Relaxed structures: MoReS2Te2

Biaxial strain was applied to MoReS2Te2 in the (001) plane. Positive strain is tensile. The atoms and the rest of the lattice relaxed, so that the only stress is the imposed one.

MoReS2Te2 (Imm2), -1.5% biaxial strain in the (001) plane, relaxed in PBE (VASP):
{"group": "Imm2", "cell": {"a": 6.961, "b": 7.256, "c": 10.489}, "sites": [["Mo", "4d", 0, 0.1921, 0.906], ["Re", "4c", 0.1968, 0, 0.0968], ["S", "4c", 0.2315, 0.5, 0.3767], ["S", "4d", 0, 0.2599, 0.1255], ["Te", "4c", 0.2464, 0, 0.3621], ["Te", "4d", 0, 0.2529, 0.6329]]}

MoReS2Te2 (Imm2), +1.5% biaxial strain in the (001) plane, relaxed in PBE (VASP):
{"group": "Imm2", "cell": {"a": 7.173, "b": 7.476, "c": 10.132}, "sites": [["Mo", "4d", 0, 0.189, 0.096], ["Re", "4c", 0.1944, 0, 0.9018], ["S", "4c", 0.2415, 0.5, 0.6301], ["S", "4d", 0, 0.2491, 0.8678], ["Te", "4c", 0.2403, 0.5, 0.1285], ["Te", "4d", 0, 0.2644, 0.3758]]}

MoReS2Te2 (Imm2), +3% biaxial strain in the (001) plane, relaxed in PBE (VASP):
{"group": "Imm2", "cell": {"a": 7.279, "b": 7.587, "c": 9.882}, "sites": [["Mo", "4d", 0, 0.1874, 0.0974], ["Re", "4c", 0.1933, 0, 0.9007], ["S", "4c", 0.2467, 0.5, 0.635], ["S", "4d", 0, 0.2434, 0.8628], ["Te", "4c", 0.2324, 0.5, 0.1222], ["Te", "4d", 0, 0.2697, 0.382]]}

MoReS2Te2 (Imm2), +3% biaxial strain in the (001) plane, other dimensions held, relaxed in PBE (VASP):
{"group": "Imm2", "cell": {"a": 7.279, "b": 7.587, "c": 10.326}, "sites": [["Mo", "4d", 0, 0.1876, 0.0949], ["Re", "4c", 0.1933, 0, 0.9023], ["S", "4c", 0.2454, 0.5, 0.6268], ["S", "4d", 0, 0.245, 0.8704], ["Te", "4c", 0.2379, 0.5, 0.1318], ["Te", "4d", 0, 0.2675, 0.3738]]}
